Relaxed structures: Fe2Pt5Ni2Si

In Fe2Pt5Ni2Si, every Pt atom was replaced by Co, Pd or Ir. Each began in the structure of Fe2Pt5Ni2Si, and the atoms and the lattice relaxed within its symmetry.

Fe2Pt5Ni2Si (P4/mmm), spin-polarized, relaxed in PBEsol (VASP) (doubtful):
{"group": "P4/mmm", "cell": {"a": 2.729, "c": 17.8}, "sites": [["Fe", "2g", 0, 0, 0.2029], ["Ni", "2g", 0, 0, 0.4029], ["Pt", "1d", 0.5, 0.5, 0.5], ["Pt", "2h", 0.5, 0.5, 0.0944], ["Pt", "2h", 0.5, 0.5, 0.302], ["Si", "1a", 0, 0, 0]]}

Fe2Pt5Ni2Si (P4/mmm), spin-polarized, relaxed in LDA (VASP) (doubtful):
{"group": "P4/mmm", "cell": {"a": 2.711, "c": 17.659}, "sites": [["Fe", "2g", 0, 0, 0.2034], ["Ni", "2g", 0, 0, 0.4029], ["Pt", "1d", 0.5, 0.5, 0.5], ["Pt", "2h", 0.5, 0.5, 0.0956], ["Pt", "2h", 0.5, 0.5, 0.3019], ["Si", "1a", 0, 0, 0]]}

Fe2Pt5Ni2Si (P4/mmm), spin-polarized, relaxed in OFR2 (VASP) (doubtful):
{"group": "P4/mmm", "cell": {"a": 2.736, "c": 17.86}, "sites": [["Fe", "2g", 0, 0, 0.2031], ["Ni", "2g", 0, 0, 0.4032], ["Pt", "1d", 0.5, 0.5, 0.5], ["Pt", "2h", 0.5, 0.5, 0.0938], ["Pt", "2h", 0.5, 0.5, 0.3029], ["Si", "1a", 0, 0, 0]]}

Fe2Co5Ni2Si (P4/mmm), relaxed in LDA (VASP):
{"group": "P4/mmm", "cell": {"a": 2.431, "c": 16.597}, "sites": [["Co", "1d", 0.5, 0.5, 0.5], ["Co", "2h", 0.5, 0.5, 0.0962], ["Co", "2h", 0.5, 0.5, 0.295], ["Fe", "2g", 0, 0, 0.199], ["Ni", "2g", 0, 0, 0.3991], ["Si", "1a", 0, 0, 0]]}

Fe2Co5Ni2Si (P4/mmm), relaxed in OFR2 (VASP):
{"group": "P4/mmm", "cell": {"a": 2.448, "c": 16.754}, "sites": [["Co", "1d", 0.5, 0.5, 0.5], ["Co", "2h", 0.5, 0.5, 0.0956], ["Co", "2h", 0.5, 0.5, 0.2947], ["Fe", "2g", 0, 0, 0.1985], ["Ni", "2g", 0, 0, 0.399], ["Si", "1a", 0, 0, 0]]}

Fe2Pd5Ni2Si (P4/mmm), spin-polarized, relaxed in LDA (VASP):
{"group": "P4/mmm", "cell": {"a": 2.694, "c": 17.456}, "sites": [["Fe", "2g", 0, 0, 0.2028], ["Ni", "2g", 0, 0, 0.403], ["Pd", "1d", 0.5, 0.5, 0.5], ["Pd", "2h", 0.5, 0.5, 0.0951], ["Pd", "2h", 0.5, 0.5, 0.3021], ["Si", "1a", 0, 0, 0]]}

Fe2Pd5Ni2Si (P4/mmm), spin-polarized, relaxed in OFR2 (VASP):
{"group": "P4/mmm", "cell": {"a": 2.727, "c": 17.642}, "sites": [["Fe", "2g", 0, 0, 0.2025], ["Ni", "2g", 0, 0, 0.4034], ["Pd", "1d", 0.5, 0.5, 0.5], ["Pd", "2h", 0.5, 0.5, 0.093], ["Pd", "2h", 0.5, 0.5, 0.3029], ["Si", "1a", 0, 0, 0]]}

Fe2Ir5Ni2Si (P4/mmm), relaxed in LDA (VASP):
{"group": "P4/mmm", "cell": {"a": 2.665, "c": 17.184}, "sites": [["Fe", "2g", 0, 0, 0.2015], ["Ir", "1d", 0.5, 0.5, 0.5], ["Ir", "2h", 0.5, 0.5, 0.0953], ["Ir", "2h", 0.5, 0.5, 0.2964], ["Ni", "2g", 0, 0, 0.4006], ["Si", "1a", 0, 0, 0]]}

Fe2Ir5Ni2Si (P4/mmm), relaxed in OFR2 (VASP):
{"group": "P4/mmm", "cell": {"a": 2.681, "c": 17.269}, "sites": [["Fe", "2g", 0, 0, 0.2009], ["Ir", "1d", 0.5, 0.5, 0.5], ["Ir", "2h", 0.5, 0.5, 0.0941], ["Ir", "2h", 0.5, 0.5, 0.2958], ["Ni", "2g", 0, 0, 0.4005], ["Si", "1a", 0, 0, 0]]}
